Orthorhombic EuAg2Te2 from first principles

The starting structure is that of BaAg2Te2 (Pnma), with Ba replaced by Eu.

VASP relaxed the atoms and the lattice in PBE+U, with PBE PAW potentials (Ag, Te, Eu), a 520 eV cutoff, Gaussian smearing of 0.05 eV, U = 6 eV on Eu f and 2×5×2 k-points along the computed cell's own vectors. The spins are collinear and spin–orbit coupling is left out, so no moment has an orbital part. An atom's moment is the part within a sphere round it, so the atoms' moments needn't add up to the cell's. In a test, a search of spin orders like the one below ended with antiparallel spins for three in four known antiferromagnets, and with parallel ones for seven in eight ferromagnets.

Computing times, on virtual CPUs of a shared server
Method | k-points | Work | Runs | Total CPU time
PBE+U (VASP) | 2×5×2 | 1 cell of 20 atoms, relaxed | 7 | 19 h
A total includes any relaxation, mostly from another method's geometry, and further runs for band edges, spin states, other properties or references, whose cells and meshes can differ.

The PBE+U formation energy is against the pure elements, each relaxed by the same method. It includes the fitted corrections of Wang et al. (2021) that the Materials Project uses: −0.422 eV for each Te. In a test on known compounds, such values lay typically 0.05 eV per atom from measured enthalpies, and over 0.18 in one case of ten. It doesn't show whether the crystal is stable against other compounds.

Property | Method and value
Net spin moment of the 20-atom cell | PBE+U gives 0.00 μB
Formation energy | PBE+U gives −0.865 eV/atom
Volume | PBE+U gives 29.00 Å³ per atom

In PBE+U the state given has antiparallel spins that cancel, and a gap at the computed k-points. Its spins started with sizes of 7 μB on Eu. The crystal was first relaxed from a start with parallel spins, and two other patterns of signs were then tried at that geometry. The lower lay 1 meV per atom of Eu below the first state, so it was relaxed in its turn and is the one given. The first had parallel spins, with a net moment of 28.00 μB for this cell. So small a difference leaves the true order open. The relaxation kept the symmetry of the atoms and their starting spins. Any distortions of under 0.02 Å were then averaged out.

The crystal is orthorhombic (Pnma). Its 20-atom cell in JSON:
{"lattice_angstrom": [[11.0115, 0.0, 0.0], [0.0, 4.5769, 0.0], [0.0, 0.0, 11.509]], "species": ["Ag", "Ag", "Ag", "Ag", "Ag", "Ag", "Ag", "Ag", "Te", "Te", "Te", "Te", "Te", "Te", "Te", "Te", "Eu", "Eu", "Eu", "Eu"], "fractional": [[0.0485, 0.25, 0.4424], [0.9515, 0.75, 0.5576], [0.4515, 0.75, 0.9424], [0.5485, 0.25, 0.0576], [0.938, 0.75, 0.0621], [0.062, 0.25, 0.9379], [0.438, 0.75, 0.4379], [0.562, 0.25, 0.5621], [0.8023, 0.25, 0.0046], [0.1977, 0.75, 0.9954], [0.6977, 0.75, 0.5046], [0.3023, 0.25, 0.4954], [0.516, 0.75, 0.1991], [0.484, 0.25, 0.8009], [0.016, 0.75, 0.3009], [0.984, 0.25, 0.6991], [0.7384, 0.75, 0.7945], [0.2616, 0.25, 0.2055], [0.2384, 0.75, 0.7055], [0.7616, 0.25, 0.2945]]}

Spin moments in μB, in the same order of atoms:
PBE+U: 0.00 0.00 0.00 0.00 0.00 0.00 0.00 0.00 −0.01 −0.01 0.01 0.01 0.00 0.00 0.00 0.00 6.75 6.75 −6.75 −6.75